Relaxed structures: CsBeCl3

Films of CsBeCl3 with (110) faces were cut to different thicknesses. Each has the bulk's composition, and bare surfaces. Indices refer to the conventional cell of the ordered crystal (C2/m). The in-plane lattice was held at the bulk's, and all atoms relaxed.

CsBeCl3 (C2/m), relaxed in PBEsol (GPAW):
{"group": "C2/m", "cell": {"a": 11.15, "b": 8.916, "c": 5.567, "beta": 90.57}, "sites": [["Be", "4g", 0, 0.3456, 0], ["Cl", "4i", 0.1015, 0.5, 0.8088], ["Cl", "8j", 0.1024, 0.2218, 0.2155], ["Cs", "4i", 0.1761, 0, 0.7191]]}

The (110) surface of CsBeCl3 (C2/m), 7.0 Å film, relaxed in HSE06 (VASP):
10
Lattice="5.7388 -0.0162 0 -0.1212 7.355 0 0 0 18.2935" pbc="T T F"
Cl 4.452 5.026 6.448
Cs 3.999 1.522 7.048
Cl 0.98 6.988 7.864
Be 5.613 5.314 7.988
Cl 0.986 3.641 8.483
Cl 4.527 5.36 9.81
Be 5.639 3.672 10.305
Cl 4.533 2.014 10.43
Cs 1.635 0.125 11.245
Cl 1.06 3.975 11.845

The (110) surface of CsBeCl3 (C2/m), 7.0 Å film, relaxed in PBEsol (GPAW):
10
Lattice="5.5675 0.011 0 -0.0833 7.1376 0 0 0 18.2935" pbc="T T F"
Cl 4.333 4.954 6.436
Cs 3.916 1.526 7.049
Cl 1.05 6.846 7.898
Be 5.487 5.211 7.996
Cl 1.014 3.497 8.488
Cl 4.376 5.265 9.805
Be 5.471 3.561 10.297
Cl 4.34 1.916 10.395
Cs 1.558 0.098 11.245
Cl 1.057 3.808 11.857

The (110) surface of CsBeCl3 (C2/m), 7.0 Å film, relaxed in r2SCAN (VASP):
10
Lattice="5.6254 0.0277 0 -0.0629 7.2384 0 0 0 18.2935" pbc="T T F"
Cl 4.373 5.058 6.451
Cs 3.918 1.563 7.018
Cl 1.059 6.914 7.892
Be 5.55 5.303 7.99
Cl 1.019 3.559 8.467
Cl 4.453 5.343 9.826
Be 5.547 3.626 10.304
Cl 4.413 1.988 10.401
Cs 1.617 0.1 11.275
Cl 1.099 3.844 11.843

The (110) surface of CsBeCl3 (C2/m), 14.0 Å film, relaxed in HSE06 (VASP):
20
Lattice="5.7388 -0.0162 0 -0.1212 7.355 0 0 0 25.2686" pbc="T T F"
Cl 4.47 5.011 6.35
Cs 4.006 1.423 6.958
Cl 1.01 6.938 7.819
Be 5.635 5.278 7.888
Cl 0.991 3.565 8.344
Cl 4.561 5.295 9.713
Be 5.657 3.595 10.131
Cl 4.49 1.999 10.337
Cs 1.521 0.024 11.387
Cl 1.099 3.846 11.702
Cl 4.309 6.818 13.566
Cs 4.007 3.286 13.882
Cl 1.039 1.31 14.932
Be 5.489 7.053 15.138
Cl 0.846 5.369 15.555
Cl 4.417 7.1 16.924
Cl 4.398 3.727 17.45
Be 5.512 5.37 17.381
Cs 1.523 1.886 18.311
Cl 0.938 5.653 18.919

The (110) surface of CsBeCl3 (C2/m), 14.0 Å film, relaxed in PBEsol (GPAW):
20
Lattice="5.5675 0.011 0 -0.0833 7.1376 0 0 0 25.2686" pbc="T T F"
Cl 4.379 4.928 6.384
Cs 3.943 1.444 7.015
Cl 1.093 6.8 7.909
Be -0.044 5.166 7.952
Cl 1.037 3.431 8.415
Cl 4.412 5.212 9.755
Be 5.494 3.505 10.183
Cl 4.31 1.916 10.368
Cs 1.492 0.035 11.399
Cl 1.092 3.72 11.774
Cl 4.203 6.655 13.495
Cs 3.887 3.202 13.87
Cl 1.07 1.321 14.901
Be 5.37 6.881 15.086
Cl 0.884 5.163 15.514
Cl 4.259 6.944 16.853
Be 5.339 5.209 17.317
Cl 4.203 3.575 17.36
Cs 1.436 1.794 18.253
Cl 0.917 5.448 18.884

The (110) surface of CsBeCl3 (C2/m), 14.0 Å film, relaxed in r2SCAN (VASP):
20
Lattice="5.6254 0.0277 0 -0.0629 7.2384 0 0 0 25.2686" pbc="T T F"
Cl 4.347 5.086 6.389
Cs 3.878 1.546 6.971
Be 5.519 5.323 7.932
Cl 1.032 6.924 7.883
Cl 0.983 3.545 8.37
Cl 4.434 5.327 9.767
Be 5.526 3.609 10.169
Cl 4.35 2.016 10.355
Cs 1.528 0.054 11.395
Cl 1.097 3.793 11.737
Cl 4.285 6.744 13.532
Cs 3.917 3.245 13.873
Cl 1.095 1.284 14.913
Be 5.481 6.956 15.1
Cl 0.948 5.211 15.502
Cl 4.399 6.992 16.898
Be 5.488 5.242 17.337
Cl 4.35 3.614 17.385
Cs 1.567 1.754 18.298
Cl 1.035 5.452 18.88

The (110) surface of CsBeCl3 (C2/m), 20.9 Å film, relaxed in HSE06 (VASP):
30
Lattice="5.7388 -0.0162 0 -0.1212 7.355 0 0 0 32.2436" pbc="T T F"
Cl 4.473 5.044 6.283
Cs 4.001 1.464 6.893
Be 5.635 5.311 7.823
Cl 1.008 6.974 7.758
Cl 0.991 3.598 8.279
Cl 4.559 5.324 9.647
Be 5.652 3.623 10.063
Cl 4.483 2.026 10.263
Cs 1.534 0.04 11.307
Cl 1.092 3.864 11.638
Cl 4.329 6.809 13.468
Cs 3.992 3.241 13.808
Cl 1.069 1.268 14.885
Be 5.513 7.021 15.037
Cl 0.853 5.298 15.418
Cl 4.45 7.029 16.826
Be 5.528 5.29 17.206
Cl 4.355 3.704 17.359
Cs 1.432 1.731 18.436
Cl 0.974 5.518 18.776
Cl 4.332 1.108 20.606
Cs 3.89 4.932 20.937
Cl 0.94 2.946 21.981
Be 5.51 1.333 22.18
Cl 0.743 7.002 22.596
Cl 4.433 1.374 23.964
Be 5.406 6.999 24.421
Cl 4.295 5.353 24.486
Cs 1.422 3.508 25.35
Cl 0.83 7.283 25.961

The (110) surface of CsBeCl3 (C2/m), 20.9 Å film, relaxed in PBEsol (GPAW):
30
Lattice="5.5675 0.011 0 -0.0833 7.1376 0 0 0 32.2436" pbc="T T F"
Cl 4.393 4.888 6.357
Cs 3.961 1.404 6.981
Be -0.025 5.125 7.921
Cl 1.11 6.76 7.876
Cl 1.059 3.39 8.379
Cl 4.438 5.165 9.729
Be 5.522 3.458 10.151
Cl 4.339 1.868 10.335
Cs 1.445 7.124 11.363
Cl 1.123 3.668 11.741
Cl 4.244 6.609 13.444
Cs 3.913 3.13 13.841
Cl 1.116 1.266 14.888
Be 5.408 6.839 15.035
Cl 0.904 5.089 15.446
Cl 4.298 6.899 16.798
Be 5.361 5.16 17.208
Cl 4.169 3.584 17.356
Cs 1.372 1.721 18.403
Cl 0.957 5.379 18.8
Cl 4.162 1.183 20.502
Cs 3.757 4.864 20.881
Cl 0.946 2.983 21.909
Be 5.331 1.404 22.093
Cl 0.764 6.823 22.515
Cl 4.226 1.46 23.864
Be 5.227 6.863 24.322
Cl 4.092 5.228 24.368
Cs 1.324 3.446 25.263
Cl 0.809 7.1 25.887

The (110) surface of CsBeCl3 (C2/m), 20.9 Å film, relaxed in r2SCAN (VASP):
30
Lattice="5.6254 0.0277 0 -0.0629 7.2384 0 0 0 32.2436" pbc="T T F"
Cl 4.434 5.026 6.314
Cs 3.954 1.494 6.913
Cl 1.107 6.871 7.817
Be -0.035 5.248 7.868
Cl 1.043 3.5 8.338
Cl 4.481 5.305 9.69
Be 5.56 3.587 10.122
Cl 4.376 2.001 10.304
Cs 1.55 0.04 11.332
Cl 1.111 3.779 11.702
Cl 4.299 6.735 13.45
Cs 3.916 3.211 13.833
Cl 1.102 1.264 14.882
Be 5.474 6.956 15.029
Cl 0.917 5.178 15.433
Cl 4.375 6.995 16.81
Be 5.443 5.245 17.215
Cl 4.252 3.671 17.362
Cs 1.438 1.724 18.411
Cl 0.993 5.439 18.794
Cl 4.243 1.156 20.541
Cs 3.805 4.895 20.911
Cl 0.978 2.934 21.94
Be 5.419 1.375 22.122
Cl 0.81 6.869 22.554
Cl 4.312 1.435 23.906
Cl 4.184 5.302 24.426
Be 5.327 6.926 24.376
Cs 1.401 3.441 25.331
Cl 0.857 7.147 25.929
